ZnTiN2 (I-42d)

The starting structure is a calculated one from the Alexandria database (agm002859993).

Method
Quantum ESPRESSO relaxed the cell in PBEsol, with GBRV 1.5 ultrasoft PBEsol pseudopotentials, cutoffs of 45 Ry for the orbitals and 360 Ry for the density, and Gaussian smearing of 0.02 eV. That geometry also served for the hybrid HSE06 (VASP). A copy was also relaxed with the machine-learned potential MACE-MPA-0.

Computing times, on virtual CPUs of a shared Intel Xeon server
Method | k-points | One run
PBEsol (Quantum ESPRESSO) | 8×8×8 | 4.1 min on 4 CPUs
r2SCAN (VASP) | 8×8×8 | not given
MS1 (VASP) | 8×8×8 | not given
DD-RSH-CAM (VASP) | 5×5×5 | not given
HSE06 (VASP) | 4×4×4 | not given
RPA@r2SCAN (VASP) | n/a | not given
MACE-MPA-0 | n/a | under 1 s on 1 CPU
PBEsol+DMFT (w2dynamics) | 10×10×10 | not given
One run is the wall time to compute the 8-atom cell from scratch, at fixed geometry with those k-points, plus any analysis of its bands, orbitals and charges, which differs between methods. One run of DD-RSH-CAM (VASP) leaves out the run for its permittivity. Semilocal runs correct the energies, forces and stresses of HSE06 (VASP) for a coarse k-mesh, and a single run's time leaves them out. The RPA's time for a cell covers about twenty starts of its program, on the primitive cell and several k-meshes, which count as one run. DMFT's k-points and times are for primitive cells, which can have fewer atoms, and one run covers its bands and all the iterations of its loop.

The HSE06 k-mesh is coarse, which can put its gap about 0.05 eV off.

Structure
The crystal is tetragonal (I-42d). Its primitive cell in POSCAR format:
ZnTiN2
1.0
-2.2764 2.2764 4.553
2.2764 -2.2764 4.553
2.2764 2.2764 -4.553
N Ti Zn
4 2 2
Direct
0.6032 0.625 0.4782
0.375 0.8532 0.9782
0.1468 0.125 0.5218
0.875 0.3968 0.0218
0.25 0.75 0.5
0.5 0.5 0
0.75 0.25 0.5
0 0 0

Ti has 4 N at 1.92 Å; Zn has 4 N at 2.03 Å.

Stability
At 0 K, PBEsol finds no imaginary vibration at the zone centre. The RPA's numerical error is about 5 meV per atom in a crystal with a clear gap and 15 in one without, or at times three times that, so it doesn't resolve smaller differences. In RPA@r2SCAN (VASP), at the PBEsol geometry and so with some strain energy, this crystal's formation energy from the elements is −0.873 eV/atom.

Properties
Band gap (eV): PBEsol gives 1.63, HSE06 gives 2.74
Formation energy (eV/atom): PBEsol gives −0.959, MACE-MPA-0 gives −0.895
Volume per atom (Å³): PBEsol gives 11.80, MACE-MPA-0 gives 12.31
Bulk modulus (GPa): PBEsol gives 172, MACE-MPA-0 gives 150
Harmonic-mean electron mass (m_e): PBEsol gives 0.700, HSE06 gives 0.659
Harmonic-mean hole mass (m_e): PBEsol gives 0.93, HSE06 gives 0.92

In PBEsol the gap is indirect; the valence edge is mainly N p; the conduction edge is mainly Ti d. Dynamical mean-field theory (PBEsol+DMFT in w2dynamics; U = 4.6 eV and J = 0.57 eV on Ti d; a static U of 6 eV on N p) describes the paramagnet at 600 K. Such results depend on U and J, and a gap is typically 0.6 eV off. The paramagnet is an insulator, whose gap is set by a wide band with few states. It has a gap of about 2.5 eV and no large unscreened d moment.